Orthorhombic InMnF3 from first principles

The starting structure is a calculated one from the Alexandria database (agm003715421).

Method
Our DFT code relaxed the cell in HSE06, with our DFT code's soft PAW datasets, plane waves to 420 eV, Gaussian smearing of 0.02 eV. A copy was also relaxed with r2SCAN (our DFT code) and r2SCAN+rVV10 (our DFT code).

Computing times, on virtual CPUs of a shared AMD EPYC server
Method | k-points | One run
HSE06 (our DFT code) | 6×4×4 | 2.2 min on 6 CPUs
HSE06 (VASP) | 4×3×3 | not given
r2SCAN (our DFT code) | 6×4×4 | 1.9 min on 1 CPU
r2SCAN+rVV10 (our DFT code) | 6×4×4 | 56 s on 1 CPU
HSEsol (our DFT code) | 4×3×3 | 3 min on 2 CPUs
PBEsol+DMFT (w2dynamics) | 8×6×6 | not given
One run is the wall time to compute the 10-atom cell from scratch, at fixed geometry with those k-points, plus any analysis of its bands, orbitals and charges, which differs between methods. Semilocal runs correct the energies, forces and stresses of HSE06 (VASP) and HSEsol (our DFT code) for a coarse k-mesh, and a single run's time leaves them out. DMFT's k-points and times are for primitive cells, which can have fewer atoms, and one run covers its bands and all the iterations of its loop.

The formation energy's elemental references include antiferromagnetic fcc Mn. Bulk InMnF3 was computed with parallel spins. At its relaxed geometry under PBEsol, the lower of two antiparallel starts ends about 30 meV per magnetic atom lower, so the moment, gap and stability given are not the ground state's.

Structure
The crystal is orthorhombic, Ama2 (No. 40), with a = 4.044 Å, b = 14.114 Å, c = 7.164 Å. Its sites are F 4b (1/4, 0.1166, 0.281), 4b (1/4, 0.2197, 0.871), 4b (1/4, 0.4420, 0.481); Mn 4b (1/4, 0.0965, 0.004); In 4b (3/4, 0.1321, 0.485).

Properties
Band gap (eV): HSE06 gives 3.15, r2SCAN gives 2.25, r2SCAN+rVV10 gives 2.06
Formation energy (eV/atom): HSE06 gives −2.345, r2SCAN gives −2.371, r2SCAN+rVV10 gives −2.374
Spin moment per atom (μB): HSE06 gives 1.00, r2SCAN gives 1.00, r2SCAN+rVV10 gives 1.00
Volume per atom (Å³): HSE06 gives 20.44, r2SCAN gives 18.42, r2SCAN+rVV10 gives 17.20

The machine-learned potential SevenNet-l3i5 has no result, as it relaxes the parent to another structure. Dynamical mean-field theory (PBEsol+DMFT in w2dynamics; U = 6.8 eV and J = 0.76 eV on Mn d; a static U of 12 eV on F p) describes the paramagnet at 600 K. Such results depend on U and J, and a gap is typically 0.6 eV off. The paramagnet is an insulator, whose states are 0% Mn d just below the gap and 0% just above. It has a gap of about 3.2 eV and unscreened d moments of up to 4.9 μB.

Stability
At 0 K, PBEsol in our DFT code finds almost no stiffness against one strain.